Crystal record: Ir2CuAgAl8 (P422)

Ir2CuAgAl8 was derived from IrCuAl4 (I422; itself made from Al2Cu by substitution) by replacing 50% of the Cu by Ag in an ordered pattern.

PBEsol: plane-wave DFT (VASP), gave the structure
PET-MAD-S 1.6: machine-learned potential, relaxed for itself

Computing times, on virtual CPUs of a shared server
Method | k-points | One run
PBEsol (VASP) | 6×5×5 | 2.7 min on 1 CPU
r2SCAN (VASP) | 6×5×5 | 6.7 min on 2 CPUs
PET-MAD-S 1.6 | n/a | under 1 s on 1 CPU
One run is the wall time to compute the 12-atom cell from scratch, at fixed geometry with those k-points, plus any analysis of its bands, orbitals and charges, which differs between methods.

The density of states is a broadened average over interpolated bands, and can be 20% or more from the value at the Fermi level itself.

Tetragonal, P422 (No. 89), with a = 6.037 Å, c = 5.143 Å
Al 8p (0.167, 0.345, 0.237)
Ag 1b (0, 0, 1/2)
Cu 1c (1/2, 1/2, 0)
Ir 1a (0, 0, 0), 1d (1/2, 1/2, 1/2)

Property | Method and value
Formation energy (eV/atom) | PBEsol gives −0.357, PET-MAD-S 1.6 gives −0.381
Volume per atom (Å³) | PBEsol gives 15.62, PET-MAD-S 1.6 gives 15.78
Bulk modulus (GPa) | PET-MAD-S 1.6 gives 128
Density of states within 0.4 eV of E_F (states/eV per atom) | PBEsol gives 0.42

It has no band gap in PBEsol.

At 0 K, PET-MAD-S 1.6 finds no imaginary vibration in a supercell of 24 atoms.